Relaxed structures: Sn2Ge6SeTe7

In Sn2Ge6SeTe7, one Te atom in 14 (site 3 of 7) was replaced by As or Bi. All runs used one cell of 32 atoms, in which the atoms and the lattice relaxed.

Sn2Ge6SeTe7 (P1), relaxed in LDA (CP2K):
32
Lattice="-0.0026 8.3522 0.0025 -0.4395 -4.1737 7.4601 13.7409 -2.0924 -0.129" pbc="T T T"
Te 4.946 -0.003 0.242
Te 4.945 4.173 0.243
Ge 10.353 -0.002 0.831
Ge 10.352 4.174 0.832
Te 1.49 2.087 1.127
Te 1.489 6.263 1.129
Ge 6.756 2.087 1.797
Ge 6.755 6.263 1.798
Te 11.878 -2.092 1.933
Te 11.877 2.084 1.935
Ge 3.196 0.002 2.762
Te 8.356 -0.003 2.849
Ge 3.194 4.178 2.763
Te 8.355 4.173 2.85
Ge 13.471 -4.179 3.749
Te 4.738 -2.088 3.831
Ge 13.47 -0.002 3.751
Te 4.736 2.088 3.832
Sn 10.218 -2.089 4.631
Sn 10.217 2.087 4.633
Te 1.315 0 4.89
Te 1.314 4.176 4.891
Sn 6.526 0 5.515
Sn 6.524 4.177 5.516
Se 11.733 -4.179 5.724
Se 11.732 -0.003 5.725
Ge 2.993 -2.087 6.566
Ge 2.992 2.089 6.567
Te 8.163 -2.09 6.8
Te 8.162 2.087 6.801
Ge -0.429 0.004 7.424
Ge -0.43 4.18 7.425

As substituting for Te (site 3 of 7) in Sn2Ge6SeTe7 (P1), 1 in 14, relaxed in PBEsol (our DFT code):
32
Lattice="0.0027 8.305 -0.0049 -0.4688 -4.1573 7.4112 13.7029 -2.0718 -0.1767" pbc="T T T"
Te 4.95 4.147 0.245
Te 4.95 0.003 0.252
Ge 10.259 0.027 0.733
Ge 10.252 4.127 0.741
Te 1.521 2.07 1.144
Te 1.579 6.228 1.152
Ge 6.723 6.233 1.727
Te 11.852 -2.084 1.879
Ge 6.519 2.077 1.895
Te 11.875 2.08 1.875
Te 8.326 0.017 2.804
Ge 3.301 0.193 2.803
Ge 3.285 3.965 2.803
Te 8.327 4.138 2.813
Ge 13.411 -4.134 3.614
Ge 13.391 -0.005 3.632
Te 4.724 -2.078 3.794
As 4.766 2.079 3.838
Sn 10.09 -2.08 4.534
Sn 10.179 2.091 4.521
Te 1.331 0.009 4.859
Te 1.326 4.137 4.859
Sn 6.377 0.061 5.366
Sn 6.383 4.092 5.37
Se 11.712 -4.141 5.644
Se 11.714 -0.005 5.672
Ge 2.933 -2.086 6.476
Ge 2.965 2.075 6.458
Te 8.063 -2.079 6.716
Te 8.138 2.072 6.73
Ge -0.402 0.045 7.358
Ge -0.431 4.09 7.363

As substituting for Te (site 3 of 7) in Sn2Ge6SeTe7 (P1), 1 in 14, relaxed in HSE06 (our DFT code):
32
Lattice="0.0006 8.3292 -0.0155 -0.3958 -4.1785 7.7579 13.7724 -2.0811 -0.045" pbc="T T T"
Ge 0.063 4.188 0.004
Ge 0.044 8.293 -0.013
Te 4.961 0.007 0.274
Te 4.962 4.169 0.264
Ge 10.307 0.011 0.959
Ge 10.303 4.14 0.954
Te 1.559 6.253 1.138
Te 1.536 2.084 1.155
Ge 6.79 6.238 1.905
Te 11.9 -2.085 2.04
Te 11.914 2.09 2.049
Ge 6.563 2.075 2.059
Te 8.354 0.017 2.967
Ge 3.381 0.173 3.043
Ge 3.374 3.968 3.028
Te 8.356 4.151 2.967
Ge 13.559 -4.168 3.995
Te 4.821 -2.087 3.977
Ge 13.535 -0.014 4.016
As 4.849 2.081 4.002
Sn 10.201 -2.097 4.83
Sn 10.278 2.074 4.834
Te 1.389 0.012 5.081
Te 1.389 4.147 5.067
Sn 6.487 0.031 5.765
Sn 6.483 4.099 5.756
Se 11.812 -4.162 5.901
Se 11.806 -0.006 5.932
Ge 3.033 -2.101 6.898
Ge 3.042 2.067 6.876
Te 8.173 -2.093 7.025
Te 8.23 2.075 7.06

As substituting for Te (site 3 of 7) in Sn2Ge6SeTe7 (P1), 1 in 14, relaxed in LDA (CP2K):
32
Lattice="0.0004 8.2641 0.0001 -0.4492 -4.1322 7.4196 13.6243 -2.0654 -0.1491" pbc="T T T"
Te 4.922 0.002 0.241
Te 4.922 4.127 0.239
Ge 10.211 0.022 0.769
Ge 10.203 4.109 0.778
Te 1.508 2.061 1.132
Te 1.56 6.199 1.14
Ge 6.7 6.201 1.771
Te 11.775 -2.076 1.889
Ge 6.492 2.064 1.934
Te 11.793 2.067 1.889
Te 8.281 0.014 2.825
Ge 3.3 0.196 2.835
Ge 3.286 3.94 2.836
Te 8.278 4.115 2.832
Ge 13.349 -4.116 3.665
Ge 13.322 -0.004 3.691
Te 4.713 -2.069 3.803
As 4.751 2.067 3.849
Sn 10.042 -2.071 4.572
Sn 10.132 2.08 4.565
Te 1.325 0.013 4.857
Te 1.32 4.118 4.858
Sn 6.362 0.06 5.406
Sn 6.366 4.079 5.412
Se 11.641 -4.123 5.657
Se 11.637 -0.007 5.685
Ge 2.942 -2.068 6.508
Ge 2.974 2.07 6.489
Te 8.024 -2.067 6.713
Te 8.096 2.063 6.729
Ge -0.389 0.048 7.381
Ge -0.417 4.081 7.385

Bi substituting for Te (site 3 of 7) in Sn2Ge6SeTe7 (P1), 1 in 14, relaxed in PBEsol (our DFT code):
32
Lattice="0.0009 8.3506 -0.0029 -0.4548 -4.1781 7.4651 13.7876 -2.0862 -0.1499" pbc="T T T"
Te 4.972 0.009 0.267
Te 4.969 4.166 0.267
Ge 10.354 0.006 0.792
Ge 10.351 4.164 0.789
Te 1.503 2.083 1.137
Te 1.515 6.264 1.133
Ge 6.745 2.084 1.819
Ge 6.773 6.265 1.76
Te 11.925 -2.094 1.918
Te 11.938 2.086 1.915
Ge 3.195 0.001 2.771
Te 8.398 0 2.841
Ge 3.186 4.173 2.771
Te 8.397 4.174 2.84
Ge 13.509 -4.165 3.682
Ge 13.492 0.001 3.699
Te 4.756 -2.091 3.832
Bi 4.753 2.088 3.892
Sn 10.213 -2.091 4.588
Sn 10.254 2.1 4.581
Te 1.313 -0.003 4.902
Te 1.307 4.178 4.902
Sn 6.493 0.009 5.496
Sn 6.495 4.164 5.493
Se 11.794 -4.169 5.703
Se 11.785 -0.002 5.713
Ge 3.03 2.086 6.528
Ge 2.966 -2.091 6.555
Te 8.208 -2.092 6.812
Te 8.206 2.085 6.806
Ge -0.421 0.014 7.409
Ge -0.44 4.153 7.411

Bi substituting for Te (site 3 of 7) in Sn2Ge6SeTe7 (P1), 1 in 14, relaxed in HSE06 (our DFT code):
32
Lattice="0.0008 8.3839 -0.0181 -0.382 -4.2082 7.8285 13.8199 -2.0943 -0.0169" pbc="T T T"
Ge 0.039 4.195 0.01
Ge 0.033 8.366 -0.007
Te 4.968 0.01 0.285
Te 4.972 4.195 0.274
Ge 10.369 0.001 1.007
Ge 10.367 4.182 0.999
Te 1.522 2.099 1.141
Te 1.531 6.292 1.127
Ge 6.817 6.275 1.923
Ge 6.771 2.083 1.983
Te 11.949 -2.093 2.088
Te 11.954 2.103 2.093
Te 8.407 0.001 2.994
Ge 3.262 4.176 3.032
Te 8.405 4.188 2.985
Ge 3.266 -0.011 3.051
Te 4.825 -2.104 4.021
Ge 13.593 -4.2 4.07
Ge 13.594 -0.011 4.065
Bi 4.848 2.092 4.095
Sn 10.289 -2.112 4.896
Sn 10.324 2.082 4.897
Te 1.363 -0.01 5.124
Te 1.362 4.196 5.11
Sn 6.569 -4.22 5.923
Sn 6.57 -0.004 5.906
Se 11.856 -4.195 5.975
Se 11.855 -0.006 5.97
Ge 3.093 2.076 6.942
Ge 3.057 -2.116 6.972
Te 8.299 -2.104 7.148
Te 8.287 2.087 7.157

Bi substituting for Te (site 3 of 7) in Sn2Ge6SeTe7 (P1), 1 in 14, relaxed in LDA (CP2K):
32
Lattice="-0.0006 8.3044 -0.0016 -0.4393 -4.1537 7.4729 13.7038 -2.0772 -0.1283" pbc="T T T"
Te 4.946 0.006 0.255
Te 4.943 4.143 0.255
Ge 10.294 0.004 0.819
Ge 10.289 4.141 0.818
Te 1.493 2.071 1.124
Te 1.504 6.228 1.123
Ge 6.708 2.073 1.849
Ge 6.743 6.229 1.797
Te 11.844 -2.084 1.924
Te 11.854 2.073 1.922
Ge 3.195 0.012 2.802
Ge 3.187 4.139 2.802
Te 8.349 0 2.856
Te 8.347 4.15 2.857
Ge 13.429 -4.144 3.726
Ge 13.416 0 3.743
Te 4.738 -2.08 3.838
Bi 4.746 2.076 3.899
Sn 10.159 -2.08 4.621
Sn 10.201 2.085 4.616
Te 1.307 -0.003 4.896
Te 1.302 4.156 4.897
Sn 6.466 0.012 5.525
Sn 6.467 4.14 5.524
Se 11.718 -4.149 5.713
Se 11.711 -0.002 5.722
Ge 2.97 -2.08 6.58
Ge 3.023 2.075 6.554
Te 8.163 -2.081 6.802
Te 8.162 2.073 6.797
Ge -0.41 0.015 7.431
Ge -0.43 4.129 7.431
